Relaxed structures: ZrPdAg

Films of ZrPdAg were cut with (100) or (110) faces. Each has the bulk's composition, and bare surfaces. The in-plane lattice was held at the bulk's, and all atoms relaxed.

The (100) surface of ZrPdAg (I4mm), 8.7 Å film, relaxed in r2SCAN:
15
Lattice="8.7578 0 0 0 3.5084 0 0 0 19.9595" pbc="T T F"
Ag 7.307 1.754 6.334
Zr 4.326 1.754 6.621
Pd 1.408 1.754 6.729
Pd 5.742 0 8.045
Zr 8.709 0 8.167
Ag 2.826 0 8.331
Pd 1.261 1.754 9.98
Zr 4.413 1.754 9.98
Ag 7.179 1.754 9.98
Ag 2.826 0 11.629
Zr 8.709 0 11.793
Pd 5.742 0 11.915
Pd 1.408 1.754 13.231
Zr 4.326 1.754 13.338
Ag 7.307 1.754 13.626

The (100) surface of ZrPdAg (I4mm), 8.7 Å film, relaxed in PBEsol:
15
Lattice="8.6711 0 0 0 3.4797 0 0 0 19.9595" pbc="T T F"
Ag 7.227 1.74 6.386
Zr 4.276 1.74 6.645
Pd 1.406 1.74 6.75
Pd 5.689 0 8.075
Zr 8.62 0 8.188
Ag 2.8 0 8.349
Pd 1.256 1.74 9.98
Zr 4.361 1.74 9.98
Ag 7.108 1.74 9.98
Ag 2.8 0 11.61
Zr 8.62 0 11.772
Pd 5.689 0 11.884
Pd 1.406 1.74 13.209
Zr 4.276 1.74 13.315
Ag 7.227 1.74 13.573

The (110) surface of ZrPdAg (I4mm), 12.3 Å film, relaxed in r2SCAN:
15
Lattice="5.0328 0.0038 0 -2.449 4.3151 0 0 0 22.8422" pbc="T T F"
Ag 1.316 0.747 6.452
Zr -1.224 2.158 6.493
Pd 1.406 3.65 6.636
Zr 0.013 0.007 8.928
Pd 2.66 1.51 8.91
Ag 0.106 2.913 8.984
Ag 1.342 0.761 11.421
Zr 3.798 2.156 11.421
Pd 1.416 3.656 11.421
Zr 0.013 0.007 13.914
Pd 2.66 1.51 13.932
Ag 0.106 2.913 13.858
Pd 1.406 3.65 16.207
Zr -1.224 2.158 16.349
Ag 1.316 0.747 16.391

The (110) surface of ZrPdAg (I4mm), 12.3 Å film, relaxed in PBEsol:
15
Lattice="4.9851 0 0 -2.4289 4.2798 0 0 0 22.8422" pbc="T T F"
Ag 1.303 0.739 6.497
Zr -1.208 2.143 6.528
Pd 1.386 3.616 6.67
Pd 2.629 1.492 8.928
Zr 0.017 0.01 8.95
Ag 0.102 2.887 9.002
Ag 1.328 0.754 11.421
Zr 3.764 2.136 11.421
Pd 1.394 3.62 11.421
Ag 0.102 2.887 13.84
Zr 0.017 0.01 13.892
Pd 2.629 1.492 13.914
Pd 1.386 3.616 16.172
Ag 1.303 0.739 16.346
Zr -1.208 2.143 16.314
